Relaxed structures: La2InSbTe6

In La2InSbTe6, every In atom was replaced by Al, Sc or Ga. Each began in the structure of La2InSbTe6, and the atoms and the lattice relaxed within its symmetry.

La2InSbTe6 (Cm), relaxed in vdW-DF3-opt2 (Quantum ESPRESSO):
{"group": "Cm", "cell": {"a": 21.233, "b": 4.425, "c": 7.803, "beta": 97.7}, "sites": [["In", "2a", 0.3873, 0, 0.844], ["La", "2a", 0.0936, 0, 0.6936], ["La", "2a", 0.4096, 0.5, 0.2972], ["Sb", "2a", 0.1034, 0.5, 0.176], ["Te", "2a", 0.0048, 0.5, 0.4855], ["Te", "2a", 0.1768, 0, 0.3698], ["Te", "2a", 0.1799, 0.5, 0.8951], ["Te", "2a", 0.3165, 0, 0.1287], ["Te", "2a", 0.3327, 0.5, 0.6311], ["Te", "2a", 0.4955, 0.5, 0.979]]}

La2InSbTe6 (Cm), relaxed in r2SCAN+D3(BJ)-ATM (our DFT code):
{"group": "Cm", "cell": {"a": 21.554, "b": 4.417, "c": 7.877, "beta": 97.49}, "sites": [["In", "2a", 0.391, 0, 0.843], ["La", "2a", 0.0919, 0, 0.6936], ["La", "2a", 0.4098, 0.5, 0.2997], ["Sb", "2a", 0.1018, 0.5, 0.1771], ["Te", "2a", 0.005, 0.5, 0.4853], ["Te", "2a", 0.1717, 0, 0.365], ["Te", "2a", 0.1755, 0.5, 0.9001], ["Te", "2a", 0.3211, 0, 0.1209], ["Te", "2a", 0.3376, 0.5, 0.6365], ["Te", "2a", 0.4945, 0.5, 0.9788]]}

La2InSbTe6 (Cm), relaxed in HSE06+D3(BJ) (our DFT code):
{"group": "Cm", "cell": {"a": 20.721, "b": 4.337, "c": 7.713, "beta": 97.54}, "sites": [["In", "2a", 0.3892, 0, 0.841], ["La", "2a", 0.0952, 0, 0.6941], ["La", "2a", 0.4078, 0.5, 0.2993], ["Sb", "2a", 0.1029, 0.5, 0.1768], ["Te", "2a", 0.0047, 0.5, 0.4879], ["Te", "2a", 0.1766, 0, 0.3654], ["Te", "2a", 0.1814, 0.5, 0.9021], ["Te", "2a", 0.3159, 0, 0.1208], ["Te", "2a", 0.3313, 0.5, 0.6342], ["Te", "2a", 0.4949, 0.5, 0.9783]]}

La2AlSbTe6 (Cm), relaxed in rVV10 (our DFT code):
{"group": "Cm", "cell": {"a": 21.435, "b": 4.373, "c": 7.914, "beta": 97.14}, "sites": [["Al", "2a", 0.3883, 0, 0.846], ["La", "2a", 0.0907, 0, 0.6964], ["La", "2a", 0.4062, 0.5, 0.3023], ["Sb", "2a", 0.1062, 0.5, 0.1796], ["Te", "2a", 0.004, 0.5, 0.4805], ["Te", "2a", 0.1786, 0, 0.376], ["Te", "2a", 0.1799, 0.5, 0.8932], ["Te", "2a", 0.3195, 0, 0.103], ["Te", "2a", 0.3382, 0.5, 0.651], ["Te", "2a", 0.4883, 0.5, 0.9719]]}

La2AlSbTe6 (Cm), relaxed in r2SCAN+D3(BJ)-ATM (our DFT code):
{"group": "Cm", "cell": {"a": 21.56, "b": 4.303, "c": 7.875, "beta": 96.76}, "sites": [["Al", "2a", 0.3936, 0, 0.8493], ["La", "2a", 0.0896, 0, 0.6946], ["La", "2a", 0.4061, 0.5, 0.3046], ["Sb", "2a", 0.1023, 0.5, 0.1772], ["Te", "2a", 0.0042, 0.5, 0.4797], ["Te", "2a", 0.1726, 0, 0.3667], ["Te", "2a", 0.176, 0.5, 0.8975], ["Te", "2a", 0.3233, 0, 0.0991], ["Te", "2a", 0.3439, 0.5, 0.658], ["Te", "2a", 0.4885, 0.5, 0.9733]]}

La2AlSbTe6 (Cm), relaxed in HSE06+D3(BJ) (our DFT code):
{"group": "Cm", "cell": {"a": 20.625, "b": 4.222, "c": 7.741, "beta": 96.61}, "sites": [["Al", "2a", 0.3942, 0, 0.8464], ["La", "2a", 0.0922, 0, 0.6941], ["La", "2a", 0.4021, 0.5, 0.3067], ["Sb", "2a", 0.1036, 0.5, 0.1768], ["Te", "2a", 0.003, 0.5, 0.4824], ["Te", "2a", 0.1777, 0, 0.3667], ["Te", "2a", 0.1815, 0.5, 0.8984], ["Te", "2a", 0.3188, 0, 0.0947], ["Te", "2a", 0.3382, 0.5, 0.6592], ["Te", "2a", 0.4887, 0.5, 0.9746]]}

La2AlSbTe6 (Cm), relaxed in LDA (CP2K):
{"group": "Cm", "cell": {"a": 20.89, "b": 4.253, "c": 7.748, "beta": 96.78}, "sites": [["Al", "2a", 0.3936, 0, 0.8507], ["La", "2a", 0.0909, 0, 0.6929], ["La", "2a", 0.4034, 0.5, 0.3066], ["Sb", "2a", 0.1032, 0.5, 0.1764], ["Te", "2a", 0.0038, 0.5, 0.4769], ["Te", "2a", 0.1768, 0, 0.3704], ["Te", "2a", 0.1799, 0.5, 0.8925], ["Te", "2a", 0.3192, 0, 0.099], ["Te", "2a", 0.3402, 0.5, 0.659], ["Te", "2a", 0.489, 0.5, 0.9755]]}

La2ScSbTe6 (Cm), relaxed in rVV10 (our DFT code):
{"group": "Cm", "cell": {"a": 21.099, "b": 4.456, "c": 7.823, "beta": 96.6}, "sites": [["La", "2a", 0.0891, 0, 0.7048], ["La", "2a", 0.398, 0.5, 0.301], ["Sb", "2a", 0.1083, 0.5, 0.1911], ["Sc", "2a", 0.4037, 0, 0.8044], ["Te", "2a", 0.1801, 0, 0.3831], ["Te", "2a", 0.1803, 0.5, 0.8986], ["Te", "2a", 0.3254, 0, 0.0779], ["Te", "2a", 0.3294, 0.5, 0.6404], ["Te", "2a", 0.4916, 0.5, 0.9893], ["Te", "2a", 0.4941, 0, 0.5095]]}

La2ScSbTe6 (Cm), relaxed in r2SCAN+D3(BJ)-ATM (our DFT code):
{"group": "Cm", "cell": {"a": 21.147, "b": 4.412, "c": 7.783, "beta": 96.29}, "sites": [["La", "2a", 0.0887, 0, 0.704], ["La", "2a", 0.3994, 0.5, 0.3024], ["Sb", "2a", 0.105, 0.5, 0.1866], ["Sc", "2a", 0.406, 0, 0.8059], ["Te", "2a", 0.1744, 0, 0.3737], ["Te", "2a", 0.1774, 0.5, 0.9027], ["Te", "2a", 0.3284, 0, 0.0802], ["Te", "2a", 0.3333, 0.5, 0.6434], ["Te", "2a", 0.4926, 0.5, 0.9895], ["Te", "2a", 0.4948, 0, 0.5117]]}

La2ScSbTe6 (Cm), relaxed in HSE06+D3(BJ) (our DFT code):
{"group": "Cm", "cell": {"a": 20.321, "b": 4.313, "c": 7.641, "beta": 96.31}, "sites": [["La", "2a", 0.0909, 0, 0.7041], ["La", "2a", 0.3956, 0.5, 0.3032], ["Sb", "2a", 0.1066, 0.5, 0.1896], ["Sc", "2a", 0.4056, 0, 0.8043], ["Te", "2a", 0.1804, 0, 0.377], ["Te", "2a", 0.1823, 0.5, 0.9041], ["Te", "2a", 0.3236, 0, 0.0746], ["Te", "2a", 0.3269, 0.5, 0.6438], ["Te", "2a", 0.4931, 0.5, 0.993], ["Te", "2a", 0.4949, 0, 0.5063]]}

La2ScSbTe6 (Cm), relaxed in LDA (CP2K):
{"group": "Cm", "cell": {"a": 20.567, "b": 4.328, "c": 7.632, "beta": 96.36}, "sites": [["La", "2a", 0.0885, 0, 0.7041], ["La", "2a", 0.3963, 0.5, 0.3034], ["Sb", "2a", 0.1068, 0.5, 0.1891], ["Sc", "2a", 0.4065, 0, 0.8049], ["Te", "2a", 0.1795, 0, 0.3822], ["Te", "2a", 0.1811, 0.5, 0.897], ["Te", "2a", 0.325, 0, 0.0736], ["Te", "2a", 0.33, 0.5, 0.6468], ["Te", "2a", 0.4923, 0.5, 0.9939], ["Te", "2a", 0.4941, 0, 0.5049]]}

La2GaSbTe6 (Cm), unstable to distortion according to a learned potential, relaxed in rVV10 (our DFT code):
{"group": "Cm", "cell": {"a": 21.503, "b": 4.475, "c": 7.804, "beta": 96.79}, "sites": [["Ga", "2a", 0.3567, 0, 0.8163], ["La", "2a", 0.0963, 0, 0.6964], ["La", "2a", 0.4186, 0.5, 0.2878], ["Sb", "2a", 0.1069, 0.5, 0.1817], ["Te", "2a", 0.002, 0.5, 0.5042], ["Te", "2a", 0.0062, 0, 0.9937], ["Te", "2a", 0.182, 0.5, 0.8946], ["Te", "2a", 0.1837, 0, 0.3782], ["Te", "2a", 0.3196, 0, 0.1254], ["Te", "2a", 0.3279, 0.5, 0.6216]]}

La2GaSbTe6 (Cm), unstable to distortion according to a learned potential, relaxed in vdW-DF3-opt2 (Quantum ESPRESSO) (doubtful: this method may have relaxed the cell to another structure than the given one):
{"group": "Cm", "cell": {"a": 21.163, "b": 4.386, "c": 7.73, "beta": 96.42}, "sites": [["Ga", "2a", 0.1259, 0.5, 0.1509], ["La", "2a", 0.087, 0, 0.7081], ["La", "2a", 0.405, 0.5, 0.3097], ["Sb", "2a", 0.3979, 0, 0.8316], ["Te", "2a", 0.0008, 0, 0.0182], ["Te", "2a", 0.1621, 0, 0.3506], ["Te", "2a", 0.1854, 0.5, 0.8682], ["Te", "2a", 0.3182, 0, 0.1136], ["Te", "2a", 0.3213, 0.5, 0.6377], ["Te", "2a", 0.4965, 0, 0.5114]]}

La2GaSbTe6 (Cm), unstable to distortion according to a learned potential, relaxed in r2SCAN+D3(BJ)-ATM (our DFT code):
{"group": "Cm", "cell": {"a": 21.884, "b": 4.4, "c": 7.736, "beta": 96.6}, "sites": [["Ga", "2a", 0.1491, 0.5, 0.1873], ["La", "2a", 0.0774, 0, 0.7166], ["La", "2a", 0.4041, 0.5, 0.3029], ["Sb", "2a", 0.3946, 0, 0.8152], ["Te", "2a", 0.1681, 0, 0.3773], ["Te", "2a", 0.1757, 0.5, 0.8771], ["Te", "2a", 0.3214, 0, 0.0993], ["Te", "2a", 0.3215, 0.5, 0.6242], ["Te", "2a", 0.4907, 0.5, 0.0027], ["Te", "2a", 0.4974, 0, 0.4974]]}

La2GaSbTe6 (Cm), unstable to distortion according to a learned potential, relaxed in HSE06+D3(BJ) (our DFT code) (doubtful: this method may have relaxed the cell to another structure than the given one):
{"group": "Cm", "cell": {"a": 20.692, "b": 4.274, "c": 7.679, "beta": 96.38}, "sites": [["Ga", "2a", 0.1172, 0.5, 0.149], ["La", "2a", 0.0907, 0, 0.7028], ["La", "2a", 0.4052, 0.5, 0.3081], ["Sb", "2a", 0.3986, 0, 0.8302], ["Te", "2a", 0.0053, 0, 0.0221], ["Te", "2a", 0.1609, 0, 0.344], ["Te", "2a", 0.1848, 0.5, 0.8831], ["Te", "2a", 0.3177, 0, 0.106], ["Te", "2a", 0.3235, 0.5, 0.6409], ["Te", "2a", 0.4961, 0, 0.5137]]}

La2GaSbTe6 (Cm), unstable to distortion according to a learned potential, relaxed in LDA (CP2K) (doubtful: this method may have relaxed the cell to another structure than the given one):
{"group": "Cm", "cell": {"a": 20.823, "b": 4.313, "c": 7.678, "beta": 96.0}, "sites": [["Ga", "2a", 0.3817, 0, 0.8578], ["La", "2a", 0.094, 0, 0.6886], ["La", "2a", 0.4099, 0.5, 0.2979], ["Sb", "2a", 0.1006, 0.5, 0.1649], ["Te", "2a", 0.004, 0.5, 0.4827], ["Te", "2a", 0.1762, 0, 0.3571], ["Te", "2a", 0.1817, 0.5, 0.8836], ["Te", "2a", 0.3143, 0, 0.1266], ["Te", "2a", 0.3413, 0.5, 0.6604], ["Te", "2a", 0.4963, 0.5, 0.9804]]}

La2GaSbTe6 (Cm), held on the lattice of La2InSbTe6, relaxed in r2SCAN+D3(BJ) (our DFT code):
{"group": "Cm", "cell": {"a": 21.471, "b": 4.412, "c": 7.864, "beta": 97.53}, "sites": [["Ga", "2a", 0.1459, 0.5, 0.187], ["La", "2a", 0.0785, 0, 0.7189], ["La", "2a", 0.4039, 0.5, 0.2998], ["Sb", "2a", 0.3954, 0, 0.8139], ["Te", "2a", 0.1665, 0, 0.3751], ["Te", "2a", 0.1767, 0.5, 0.8854], ["Te", "2a", 0.3216, 0, 0.0922], ["Te", "2a", 0.3217, 0.5, 0.6204], ["Te", "2a", 0.4929, 0.5, 0.0064], ["Te", "2a", 0.4969, 0, 0.5007]]}

La2GaSbTe6 (Cm), held on the lattice of La2InSbTe6, relaxed in rVV10 (our DFT code):
{"group": "Cm", "cell": {"a": 21.367, "b": 4.493, "c": 7.909, "beta": 97.91}, "sites": [["Ga", "2a", 0.358, 0, 0.8159], ["La", "2a", 0.0959, 0, 0.7], ["La", "2a", 0.4185, 0.5, 0.2847], ["Sb", "2a", 0.1066, 0.5, 0.1839], ["Te", "2a", 0.003, 0.5, 0.4994], ["Te", "2a", 0.0045, 0, 0.9908], ["Te", "2a", 0.1811, 0.5, 0.9013], ["Te", "2a", 0.183, 0, 0.3834], ["Te", "2a", 0.3198, 0, 0.1191], ["Te", "2a", 0.3295, 0.5, 0.6215]]}

La2GaSbTe6 (Cm), held on the lattice of La2InSbTe6, relaxed in r2SCAN+D3(BJ)-ATM (our DFT code):
{"group": "Cm", "cell": {"a": 21.555, "b": 4.417, "c": 7.877, "beta": 97.49}, "sites": [["Ga", "2a", 0.1465, 0.5, 0.1878], ["La", "2a", 0.078, 0, 0.7192], ["La", "2a", 0.4041, 0.5, 0.2995], ["Sb", "2a", 0.3955, 0, 0.8136], ["Te", "2a", 0.1663, 0, 0.3755], ["Te", "2a", 0.176, 0.5, 0.8855], ["Te", "2a", 0.3221, 0, 0.0921], ["Te", "2a", 0.3223, 0.5, 0.6202], ["Te", "2a", 0.4925, 0.5, 0.0057], ["Te", "2a", 0.4968, 0, 0.5007]]}

La2GaSbTe6 (Cm), held on the lattice of La2InSbTe6, relaxed in HSE06+D3(BJ) (our DFT code) (doubtful: this method may have relaxed the cell to another structure than the given one):
{"group": "Cm", "cell": {"a": 20.726, "b": 4.337, "c": 7.713, "beta": 97.55}, "sites": [["Ga", "2a", 0.3807, 0, 0.8442], ["La", "2a", 0.0949, 0, 0.6944], ["La", "2a", 0.4107, 0.5, 0.2934], ["Sb", "2a", 0.1012, 0.5, 0.1746], ["Te", "2a", 0.004, 0.5, 0.4875], ["Te", "2a", 0.1765, 0, 0.3644], ["Te", "2a", 0.1807, 0.5, 0.9009], ["Te", "2a", 0.3167, 0, 0.1121], ["Te", "2a", 0.3389, 0.5, 0.6494], ["Te", "2a", 0.4957, 0.5, 0.979]]}

La2GaSbTe6 (Cm), held on the lattice of La2InSbTe6, relaxed in LDA (CP2K) (doubtful: this method may have relaxed the cell to another structure than the given one):
{"group": "Cm", "cell": {"a": 20.924, "b": 4.361, "c": 7.721, "beta": 97.56}, "sites": [["Ga", "2a", 0.3798, 0, 0.8481], ["La", "2a", 0.0939, 0, 0.6929], ["La", "2a", 0.4115, 0.5, 0.2927], ["Sb", "2a", 0.1006, 0.5, 0.1728], ["Te", "2a", 0.0044, 0.5, 0.4833], ["Te", "2a", 0.1762, 0, 0.3668], ["Te", "2a", 0.1795, 0.5, 0.8945], ["Te", "2a", 0.3164, 0, 0.1179], ["Te", "2a", 0.341, 0.5, 0.6502], ["Te", "2a", 0.4967, 0.5, 0.9807]]}
